Computed properties of Y4SnGeSe2 (P2/m)

This crystal was derived from Sc2GeSe (R-3m) by replacing 50% of the Ge by Sn in an ordered pattern, then replacing Sc by Y.

VASP relaxed the cell in r2SCAN, with PBE PAW potentials (Ge_d, Se, Y_sv, Sn_d), a 500 eV cutoff, Gaussian smearing of 0.1 eV. A copy was also relaxed with PBEsol (VASP), the machine-learned potential PET-OMAD-S and LAK (VASP).

Computing times, on virtual CPUs of a shared AMD EPYC server
Method | k-points | One run
r2SCAN (VASP) | 6×9×5 | 3.8 min on 8 CPUs
PBEsol (VASP) | 6×9×5 | 2.3 min on 8 CPUs
LAK (VASP) | 6×9×5 | 5.8 min on 16 CPUs
PET-OMAD-S | n/a | under 1 s on 1 CPU
One run is the wall time to compute the 8-atom cell from scratch, at fixed geometry with those k-points, plus any analysis of its bands, orbitals and charges, which differs between methods.

Optical values are for the mean permittivity over polarisations, from direct transitions, broadened by 0.1 eV or more, and lack excitons, local fields and phonons. They have a k-mesh of their own (10×14×8), which can leave them a few per cent off. Free electrons have Gaussian fillings of 0.2 eV here, and an assumed damping of 0.1 eV. In tests on known metals, the reflectance of orange or red light was typically 5 points off, but up to 30 in coloured ones such as copper and gold. In tests on known crystals, the index and extinction at 193 nm were typically 0.1 off, and at times 0.6.

The crystal is monoclinic (P2/m). Its primitive cell in POSCAR format:
Y4SnGeSe2
1.0
-6.3167 -3.647 0.0094
2.0881 -3.6167 0
2.0973 1.2109 6.8886
Y Ge Sn Se
4 1 1 2
Direct
0.2412 0 0.7522
0.7618 0.5 0.7606
0.7588 0 0.2478
0.2382 0.5 0.2394
0 0 0
0.5 0.5 0
0 0.5 0.5
0.5 0 0.5

At 0 K, PET-OMAD-S finds no imaginary vibration in a supercell of 16 atoms.

Property | Method and value
Formation energy (eV/atom) | r2SCAN gives −1.544, PBEsol gives −1.371, PET-OMAD-S gives −1.383, LAK gives −1.371
Volume per atom (Å³) | r2SCAN gives 26.24, PBEsol gives 25.04, PET-OMAD-S gives 25.10, LAK gives 27.25
Reflectance at 589 nm (%) | r2SCAN gives 36.4, PBEsol gives 42.2
Refractive index at 589 nm | r2SCAN gives 2.94, PBEsol gives 2.93
Extinction coefficient at 193 nm | r2SCAN gives 1.94, PBEsol gives 2.05
Bulk modulus (GPa) | PET-OMAD-S gives 67

It has no band gap in r2SCAN, and the states at the Fermi level are mainly Y d and Sn p.